Crystal record: Cs2TeCl4Br2 (I4/mmm)

The starting structure is a calculated one from the Open Quantum Materials Database.

How was it computed?
r2SCAN: meta-GGA DFT (our DFT code), gave the structure
HSE06: hybrid DFT (our DFT code), relaxed for itself
PBEsol: plane-wave DFT (our DFT code), relaxed for itself

Computing times, on virtual CPUs of a shared AMD EPYC server
Method | k-points | One run
r2SCAN (our DFT code) | 5×5×5 | 70 s on 1 CPU
PBEsol (our DFT code) | 5×5×5 | 29 s on 1 CPU
MS2 (GPAW) | 5×5×5 | not given
HISS (our DFT code) | 2×2×2 | 46 s on 1 CPU
HSE06 (our DFT code) | 2×2×2 | 36 s on 1 CPU
One run is the wall time to compute the 9-atom cell from scratch, at fixed geometry with those k-points, plus any analysis of its bands, orbitals and charges, which differs between methods. Semilocal runs correct the energies, forces and stresses of HISS (our DFT code) and HSE06 (our DFT code) for a coarse k-mesh, and a single run's time leaves them out.

Spin-orbit coupling is left out of the properties listed below, though the crystal holds Te. The formation energy's elemental references include the Br2 molecule. The HSE06 k-mesh is coarse, which can put its gap about 0.05 eV off.

What does the calculation predict?
Property | r2SCAN | HSE06 | PBEsol
Band gap (eV) | 2.47 | 3.09 | 2.16
Formation energy (eV/atom) | −1.479 | −1.322 | −1.351
Volume per atom (Å³) | 34.53 | 36.22 | 33.06
Mean static permittivity | 7.1 | n/a | 8.0
Bulk modulus (GPa) | n/a | 8 | 11
Harmonic-mean electron mass (m_e) | 0.587 | 0.622 | 0.519

In r2SCAN the gap is indirect; the valence edge is mainly Br p and Cl p. HLE16 in the program VASP disagrees on the harmonic-mean electron mass, giving 1.063 m_e.

What is known of its stability?
At 0 K, r2SCAN finds no imaginary vibration at the zone centre.

Where are the atoms?
data_Cs2TeCl4Br2
_symmetry_space_group_name_H-M 'I4/mmm'
_symmetry_Int_Tables_number 139
_cell_length_a 7.66
_cell_length_b 7.66
_cell_length_c 10.592
_cell_angle_alpha 90
_cell_angle_beta 90
_cell_angle_gamma 90
loop_
_atom_site_label
_atom_site_fract_x
_atom_site_fract_y
_atom_site_fract_z
Cl1 0.2363 0.2363 0
Br1 0 0 0.2567
Te1 0 0 0
Cs1 0 0.5 0.25

Te has 2 Br at 2.72 and 4 Cl at 2.56 Å.